Relaxed structures: NS2O

In NS2O, every S atom was replaced by Se or Te. Each began in the structure of NS2O, and the atoms and the lattice relaxed within its symmetry.

NTe2O (P-1), unstable to distortion according to a learned potential, relaxed in rVV10:
{"group": "P-1", "cell": {"a": 3.378, "b": 9.632, "c": 10.993, "alpha": 109.62, "beta": 90.02, "gamma": 98.36}, "sites": [["N", "2i", 0.0225, 0.5401, 0.6244], ["N", "2i", 0.2397, 0.0357, 0.7503], ["O", "2i", 0.1221, 0.766, 0.3407], ["O", "2i", 0.125, 0.7288, 0.0682], ["Te", "2i", 0.0572, 0.6224, 0.8261], ["Te", "2i", 0.0726, 0.6766, 0.5011], ["Te", "2i", 0.2928, 0.2694, 0.8065], ["Te", "2i", 0.3008, 0.0624, 0.1837]]}
